Relaxed structures: Ga8P2As3Sb3

One point defect at a time was put into Ga8P2As3Sb3: Ga vacancy (site 7 of 8); Sb-on-As antisite (site 2 of 3); Sb interstitial. The perfect cell has 48 atoms. Its lattice was held, and the atoms relaxed.

Ga8P2As3Sb3 (P3m1), relaxed in r2SCAN:
{"group": "P3m1", "cell": {"a": 4.082, "c": 26.963}, "sites": [["As", "1b", "1/3", "2/3", 0.4005], ["As", "1c", "2/3", "1/3", 0.2792], ["As", "1c", "2/3", "1/3", 0.7925], ["Ga", "1b", "1/3", "2/3", 0.2494], ["Ga", "1b", "1/3", "2/3", 0.4914], ["Ga", "1b", "1/3", "2/3", 0.7633], ["Ga", "1b", "1/3", "2/3", 0.999], ["Ga", "1c", "2/3", "1/3", 0.1133], ["Ga", "1c", "2/3", "1/3", 0.3707], ["Ga", "1c", "2/3", "1/3", 0.6269], ["Ga", "1c", "2/3", "1/3", 0.8844], ["P", "1b", "1/3", "2/3", 0.9105], ["P", "1c", "2/3", "1/3", 0.0256], ["Sb", "1b", "1/3", "2/3", 0.1513], ["Sb", "1b", "1/3", "2/3", 0.6646], ["Sb", "1c", "2/3", "1/3", 0.5293]]}

Ga8P2As3Sb3 (P3m1), relaxed in PBEsol:
{"group": "P3m1", "cell": {"a": 4.072, "c": 26.888}, "sites": [["As", "1b", "1/3", "2/3", 0.2072], ["As", "1b", "1/3", "2/3", 0.721], ["As", "1c", "2/3", "1/3", 0.6], ["Ga", "1b", "1/3", "2/3", 0.1151], ["Ga", "1b", "1/3", "2/3", 0.3732], ["Ga", "1b", "1/3", "2/3", 0.6293], ["Ga", "1b", "1/3", "2/3", 0.8871], ["Ga", "1c", "2/3", "1/3", 0.001], ["Ga", "1c", "2/3", "1/3", 0.2364], ["Ga", "1c", "2/3", "1/3", 0.5092], ["Ga", "1c", "2/3", "1/3", 0.75], ["P", "1b", "1/3", "2/3", 0.9747], ["P", "1c", "2/3", "1/3", 0.0896], ["Sb", "1b", "1/3", "2/3", 0.4707], ["Sb", "1c", "2/3", "1/3", 0.3351], ["Sb", "1c", "2/3", "1/3", 0.8484]]}

Ga8P2As3Sb3 (P3m1), relaxed in r2SCAN+rVV10:
{"group": "P3m1", "cell": {"a": 4.065, "c": 26.869}, "sites": [["As", "1b", "1/3", "2/3", 0.2075], ["As", "1b", "1/3", "2/3", 0.7208], ["As", "1c", "2/3", "1/3", 0.5996], ["Ga", "1b", "1/3", "2/3", 0.1156], ["Ga", "1b", "1/3", "2/3", 0.3731], ["Ga", "1b", "1/3", "2/3", 0.6293], ["Ga", "1b", "1/3", "2/3", 0.8867], ["Ga", "1c", "2/3", "1/3", 0.001], ["Ga", "1c", "2/3", "1/3", 0.2368], ["Ga", "1c", "2/3", "1/3", 0.5087], ["Ga", "1c", "2/3", "1/3", 0.7506], ["P", "1b", "1/3", "2/3", 0.9744], ["P", "1c", "2/3", "1/3", 0.0896], ["Sb", "1b", "1/3", "2/3", 0.4706], ["Sb", "1c", "2/3", "1/3", 0.3353], ["Sb", "1c", "2/3", "1/3", 0.8486]]}

A neutral Ga vacancy (site 7 of 8) in Ga8P2As3Sb3 (P3m1), 48-atom cell, relaxed in r2SCAN:
{"group": "P31m", "cell": {"a": 7.07, "c": 26.963}, "sites": [["As", "1a", 0, 0, 0.5995], ["As", "2b", "1/3", "2/3", 0.5998], ["As", "3c", 0, 0.3325, 0.7212], ["As", "3c", 0, 0.3326, 0.2061], ["Ga", "1a", 0, 0, 0.2348], ["Ga", "1a", 0, 0, 0.5085], ["Ga", "1a", 0, 0, 0.7524], ["Ga", "2b", "1/3", "2/3", 0.0002], ["Ga", "2b", "1/3", "2/3", 0.2345], ["Ga", "2b", "1/3", "2/3", 0.5088], ["Ga", "2b", "1/3", "2/3", 0.7509], ["Ga", "3c", 0, 0.3265, 0.1123], ["Ga", "3c", 0, 0.3329, 0.6296], ["Ga", "3c", 0, 0.3335, 0.3724], ["Ga", "3c", 0, 0.3374, 0.8926], ["P", "1a", 0, 0, 0.0855], ["P", "2b", "1/3", "2/3", 0.089], ["P", "3c", 0, 0.3446, 0.9769], ["Sb", "1a", 0, 0, 0.3343], ["Sb", "1a", 0, 0, 0.8512], ["Sb", "2b", "1/3", "2/3", 0.334], ["Sb", "2b", "1/3", "2/3", 0.8492], ["Sb", "3c", 0, 0.3337, 0.4702]]}

A neutral Ga vacancy (site 7 of 8) in Ga8P2As3Sb3 (P3m1), 48-atom cell, relaxed in PBEsol:
{"group": "P31m", "cell": {"a": 7.053, "c": 26.888}, "sites": [["As", "1a", 0, 0, 0.5998], ["As", "2b", "1/3", "2/3", 0.6002], ["As", "3c", 0, 0.332, 0.2049], ["As", "3c", 0, 0.3326, 0.7219], ["Ga", "1a", 0, 0, 0.2341], ["Ga", "1a", 0, 0, 0.5087], ["Ga", "1a", 0, 0, 0.7529], ["Ga", "2b", "1/3", "2/3", 0.2332], ["Ga", "2b", "1/3", "2/3", 0.5091], ["Ga", "2b", "1/3", "2/3", 0.7517], ["Ga", "2b", "1/3", "2/3", 0.9999], ["Ga", "3c", 0, 0.3246, 0.111], ["Ga", "3c", 0, 0.3329, 0.6301], ["Ga", "3c", 0, 0.334, 0.3722], ["Ga", "3c", 0, 0.3365, 0.8941], ["P", "1a", 0, 0, 0.0817], ["P", "2b", "1/3", "2/3", 0.0889], ["P", "3c", 0, 0.3379, 0.9787], ["Sb", "1a", 0, 0, 0.3337], ["Sb", "1a", 0, 0, 0.8515], ["Sb", "2b", "1/3", "2/3", 0.3329], ["Sb", "2b", "1/3", "2/3", 0.8502], ["Sb", "3c", 0, 0.3338, 0.4699]]}

A neutral Ga vacancy (site 7 of 8) in Ga8P2As3Sb3 (P3m1), 48-atom cell, relaxed in r2SCAN+rVV10:
{"group": "P31m", "cell": {"a": 7.041, "c": 26.869}, "sites": [["As", "1a", 0, 0, 0.5995], ["As", "2b", "1/3", "2/3", 0.5998], ["As", "3c", 0, 0.3323, 0.2059], ["As", "3c", 0, 0.3326, 0.7213], ["Ga", "1a", 0, 0, 0.2349], ["Ga", "1a", 0, 0, 0.5085], ["Ga", "1a", 0, 0, 0.7523], ["Ga", "2b", "1/3", "2/3", 0.0002], ["Ga", "2b", "1/3", "2/3", 0.2342], ["Ga", "2b", "1/3", "2/3", 0.5089], ["Ga", "2b", "1/3", "2/3", 0.7511], ["Ga", "3c", 0, 0.326, 0.1122], ["Ga", "3c", 0, 0.3329, 0.6297], ["Ga", "3c", 0, 0.3337, 0.3724], ["Ga", "3c", 0, 0.3366, 0.893], ["P", "1a", 0, 0, 0.0845], ["P", "2b", "1/3", "2/3", 0.0891], ["P", "3c", 0, 0.3404, 0.9774], ["Sb", "1a", 0, 0, 0.3342], ["Sb", "1a", 0, 0, 0.8509], ["Sb", "2b", "1/3", "2/3", 0.3337], ["Sb", "2b", "1/3", "2/3", 0.8494], ["Sb", "3c", 0, 0.3338, 0.47]]}

A neutral Sb-on-As antisite (site 2 of 3) in Ga8P2As3Sb3 (P3m1), 48-atom cell, relaxed in r2SCAN:
{"group": "P31m", "cell": {"a": 7.07, "c": 26.963}, "sites": [["As", "2b", "1/3", "2/3", 0.5998], ["As", "3c", 0, 0.3327, 0.2071], ["As", "3c", 0, 0.3366, 0.7224], ["Ga", "1a", 0, 0, 0.0014], ["Ga", "1a", 0, 0, 0.2368], ["Ga", "1a", 0, 0, 0.5024], ["Ga", "1a", 0, 0, 0.7504], ["Ga", "2b", "1/3", "2/3", 0.0013], ["Ga", "2b", "1/3", "2/3", 0.2356], ["Ga", "2b", "1/3", "2/3", 0.5086], ["Ga", "2b", "1/3", "2/3", 0.7526], ["Ga", "3c", 0, 0.3321, 0.8874], ["Ga", "3c", 0, 0.333, 0.1154], ["Ga", "3c", 0, 0.3361, 0.3717], ["Ga", "3c", 0, 0.3494, 0.6312], ["P", "1a", 0, 0, 0.0896], ["P", "2b", "1/3", "2/3", 0.0896], ["P", "3c", 0, 0.3329, 0.9749], ["Sb", "1a", 0, 0, 0.3355], ["Sb", "1a", 0, 0, 0.5988], ["Sb", "1a", 0, 0, 0.8487], ["Sb", "2b", "1/3", "2/3", 0.3338], ["Sb", "2b", "1/3", "2/3", 0.8502], ["Sb", "3c", 0, 0.3381, 0.4691]]}

A neutral Sb-on-As antisite (site 2 of 3) in Ga8P2As3Sb3 (P3m1), 48-atom cell, relaxed in PBEsol:
{"group": "P31m", "cell": {"a": 7.053, "c": 26.888}, "sites": [["As", "2b", "1/3", "2/3", 0.6001], ["As", "3c", 0, 0.3325, 0.2067], ["As", "3c", 0, 0.3365, 0.7227], ["Ga", "1a", 0, 0, 0.0013], ["Ga", "1a", 0, 0, 0.2365], ["Ga", "1a", 0, 0, 0.5025], ["Ga", "1a", 0, 0, 0.7503], ["Ga", "2b", "1/3", "2/3", 0.0012], ["Ga", "2b", "1/3", "2/3", 0.235], ["Ga", "2b", "1/3", "2/3", 0.509], ["Ga", "2b", "1/3", "2/3", 0.7527], ["Ga", "3c", 0, 0.3319, 0.8877], ["Ga", "3c", 0, 0.333, 0.1149], ["Ga", "3c", 0, 0.3363, 0.3717], ["Ga", "3c", 0, 0.3494, 0.6316], ["P", "1a", 0, 0, 0.0896], ["P", "2b", "1/3", "2/3", 0.0896], ["P", "3c", 0, 0.3329, 0.9753], ["Sb", "1a", 0, 0, 0.3353], ["Sb", "1a", 0, 0, 0.599], ["Sb", "1a", 0, 0, 0.8486], ["Sb", "2b", "1/3", "2/3", 0.3333], ["Sb", "2b", "1/3", "2/3", 0.8503], ["Sb", "3c", 0, 0.3385, 0.4689]]}

A neutral Sb-on-As antisite (site 2 of 3) in Ga8P2As3Sb3 (P3m1), 48-atom cell, relaxed in r2SCAN+rVV10:
{"group": "P31m", "cell": {"a": 7.041, "c": 26.869}, "sites": [["As", "2b", "1/3", "2/3", 0.5998], ["As", "3c", 0, 0.3326, 0.2071], ["As", "3c", 0, 0.3365, 0.7223], ["Ga", "1a", 0, 0, 0.0014], ["Ga", "1a", 0, 0, 0.2369], ["Ga", "1a", 0, 0, 0.5023], ["Ga", "1a", 0, 0, 0.7503], ["Ga", "2b", "1/3", "2/3", 0.0013], ["Ga", "2b", "1/3", "2/3", 0.2356], ["Ga", "2b", "1/3", "2/3", 0.5088], ["Ga", "2b", "1/3", "2/3", 0.7526], ["Ga", "3c", 0, 0.332, 0.8875], ["Ga", "3c", 0, 0.333, 0.1154], ["Ga", "3c", 0, 0.3362, 0.3718], ["Ga", "3c", 0, 0.3495, 0.6312], ["P", "1a", 0, 0, 0.0896], ["P", "2b", "1/3", "2/3", 0.0897], ["P", "3c", 0, 0.3329, 0.975], ["Sb", "1a", 0, 0, 0.3355], ["Sb", "1a", 0, 0, 0.5987], ["Sb", "1a", 0, 0, 0.8485], ["Sb", "2b", "1/3", "2/3", 0.3336], ["Sb", "2b", "1/3", "2/3", 0.8501], ["Sb", "3c", 0, 0.3383, 0.469]]}

A neutral Sb interstitial in Ga8P2As3Sb3 (P3m1), 48-atom cell, relaxed in r2SCAN (doubtful: the cell, or its vacuum, may be too small for this result):
49
Lattice="0 7.0702 0 -6.123 -3.5351 0 0 0 26.9629" pbc="T T T"
P -6.044 -1.341 2.305
P -4.003 2.194 2.309
P -1.987 5.716 2.298
Ga -6.059 1.031 2.953
Ga -1.956 1 2.957
Ga -4.022 4.545 3.042
As -1.952 1.021 5.404
As -6.058 1.063 5.398
As -4.033 4.565 5.536
Ga -6.114 -1.266 6.226
Ga -3.99 2.145 6.22
Ga -1.953 5.764 6.219
Sb -3.822 1.239 8.771
Sb -0.505 3.01 8.788
Sb -2.263 5.494 8.905
Sb -5.233 3.831 8.953
Ga -4.519 -0.858 10.626
Ga -2.671 2.993 10.566
Ga -0.633 6.402 10.801
Sb -1.896 0.916 12.588
Sb -5.998 0.954 12.574
Sb -3.839 4.483 12.729
Ga -5.995 -1.47 13.731
Ga -3.998 2.091 13.757
Ga -1.85 5.672 13.882
As -6.043 -1.407 16.187
As -3.986 2.097 16.204
As -1.943 5.654 16.288
Ga -6.019 0.932 17.015
Ga -1.941 0.952 17.014
Ga -4.009 4.467 16.98
As -4.003 4.48 19.436
As -6.03 0.944 19.459
As -1.953 0.956 19.458
Ga -6.034 -1.408 20.236
Ga -3.996 2.131 20.233
Ga -1.958 5.662 20.216
Sb -1.963 5.693 22.842
Sb -6.044 -1.376 22.854
Sb -4.002 2.158 22.853
Ga -6.048 0.988 23.86
Ga -1.964 0.984 23.86
Ga -4.004 4.521 23.855
P -6.046 1.003 26.206
P -1.962 1 26.206
P -4.006 4.534 26.196
Ga -6.039 -1.356 26.902
Ga -4.002 2.186 26.904
Ga -1.973 5.71 26.897

A neutral Sb interstitial in Ga8P2As3Sb3 (P3m1), 48-atom cell, relaxed in PBEsol (doubtful: the cell, or its vacuum, may be too small for this result):
49
Lattice="0 7.0528 0 -6.1079 -3.5264 0 0 0 26.8879" pbc="T T T"
P -5.997 -1.276 2.304
P -3.953 2.246 2.309
P -1.944 5.766 2.295
Ga -6.004 1.094 2.943
Ga -1.909 1.061 2.972
Ga -3.974 4.598 3.007
As -1.898 1.133 5.428
As -5.994 1.164 5.386
As -3.962 4.668 5.486
Ga -6.017 -1.163 6.236
Ga -3.952 2.275 6.213
Ga -1.898 5.852 6.22
Sb -5.083 3.932 8.748
Sb -3.631 1.354 8.772
Sb -0.144 3.22 8.806
Sb -2.212 5.46 8.88
Ga -2.281 2.971 10.695
Ga -0.419 6.477 10.74
Ga -4.179 -0.567 10.882
Sb -2.07 0.734 12.541
Sb -0.09 4.308 12.469
Sb -4.073 4.244 12.551
Ga -4.171 1.9 13.727
Ga -0.024 1.922 13.696
Ga -2.087 5.451 13.795
As -0.003 2.027 16.146
As -4.074 2.012 16.165
As -2.035 5.545 16.211
Ga -2.029 0.859 16.94
Ga -4.084 4.373 16.935
Ga -6.1 0.842 16.95
As -6.099 0.877 19.397
As -2.029 0.886 19.391
As -4.071 4.405 19.388
Ga -2.028 5.587 20.144
Ga -6.098 -1.467 20.158
Ga -4.062 2.062 20.155
Sb -6.037 -1.373 22.776
Sb -4 2.15 22.774
Sb -1.965 5.678 22.767
Ga -6.032 0.987 23.806
Ga -1.959 0.983 23.803
Ga -3.995 4.51 23.798
P -6.021 1.03 26.144
P -1.948 1.027 26.14
P -3.988 4.552 26.134
Ga -6.016 -1.318 26.83
Ga -3.978 2.212 26.834
Ga -1.956 5.733 26.825

A neutral Sb interstitial in Ga8P2As3Sb3 (P3m1), 48-atom cell, relaxed in r2SCAN+rVV10 (doubtful: the cell, or its vacuum, may be too small for this result):
49
Lattice="0 7.0407 0 -6.0974 -3.5203 0 0 0 26.8693" pbc="T T T"
P -6.003 -1.342 2.305
P -3.969 2.178 2.307
P -1.962 5.685 2.296
Ga -6.016 1.019 2.953
Ga -1.931 0.988 2.955
Ga -3.987 4.518 3.039
As -6.006 1.046 5.391
As -1.919 1.006 5.395
As -3.986 4.536 5.523
Ga -6.058 -1.275 6.215
Ga -3.95 2.129 6.211
Ga -1.914 5.73 6.211
Sb -3.747 1.224 8.752
Sb -0.526 2.952 8.765
Sb -5.191 3.816 8.904
Sb -2.258 5.481 8.879
Ga -2.674 3.02 10.545
Ga -4.525 -0.781 10.596
Ga -0.621 6.395 10.754
Sb -1.916 0.923 12.523
Sb -5.997 0.957 12.518
Sb -3.859 4.484 12.669
Ga -6.006 -1.454 13.682
Ga -4.004 2.095 13.7
Ga -1.873 5.66 13.822
As -6.038 -1.4 16.128
As -3.988 2.089 16.139
As -1.953 5.632 16.223
Ga -6.012 0.931 16.949
Ga -1.953 0.949 16.949
Ga -4.01 4.448 16.912
As -6.017 0.939 19.387
As -1.957 0.95 19.387
As -3.998 4.459 19.362
Ga -1.961 5.636 20.14
Ga -6.019 -1.405 20.16
Ga -3.99 2.121 20.158
Sb -6.017 -1.373 22.77
Sb -3.984 2.146 22.769
Sb -1.953 5.666 22.757
Ga -6.021 0.982 23.781
Ga -1.954 0.977 23.781
Ga -3.986 4.5 23.776
P -6.01 0.994 26.12
P -1.944 0.991 26.119
P -3.979 4.511 26.11
Ga -6.003 -1.355 26.813
Ga -3.974 2.172 26.815
Ga -1.953 5.681 26.808
